Computed properties of TiSnSe4 (P21/m)

The starting structure is that of SnSe2 (P-3m1), with 1/2 of the Sn replaced by Ti in one ordered arrangement.

The geometry is from PBE+D3(BJ) (GPAW, 550 eV cutoff) under symmetry constraints. Single-point runs followed with r2SCAN+rVV10 (VASP) and LDA (VASP).

Computing times, on virtual CPUs of a shared server
Method | k-points | One run
PBE+D3(BJ) (GPAW) | 4×8×4 | 2.3 min on 8 CPUs
LDA (VASP) | 4×8×4 | not given
r2SCAN+rVV10 (VASP) | 4×8×4 | not given
One run is the wall time to compute the 12-atom cell from scratch, at fixed geometry with those k-points, plus any analysis of its bands, orbitals and charges, which differs between methods.

The density of states is a broadened average over interpolated bands, and can be 20% or more from the value at the Fermi level itself.

data_TiSnSe4
_symmetry_space_group_name_H-M 'P21/m'
_symmetry_Int_Tables_number 11
_cell_length_a 8.626
_cell_length_b 3.685
_cell_length_c 8.851
_cell_angle_alpha 90
_cell_angle_beta 94.61
_cell_angle_gamma 90
loop_
_atom_site_label
_atom_site_fract_x
_atom_site_fract_y
_atom_site_fract_z
Ti1 0.3739 0.25 0.1005
Se1 0.3539 0.25 0.4007
Se2 0.4199 0.25 0.8287
Se3 0.1691 0.75 0.0637
Se4 0.9025 0.25 0.3244
Sn1 0.1296 0.75 0.3705

Property | Method and value
Band gap (eV) | PBE+D3(BJ) gives 0.00, r2SCAN+rVV10 gives 0.15, LDA gives 0.00
Formation energy (eV/atom) | PBE+D3(BJ) gives −0.705
Volume per atom (Å³) | PBE+D3(BJ) gives 23.37
Density of states within 0.4 eV of E_F (states/eV per atom) | PBE+D3(BJ) gives 0.29, LDA gives 0.33

It has no band gap in PBE+D3(BJ), and the states at the Fermi level are mainly Se p and Ti d.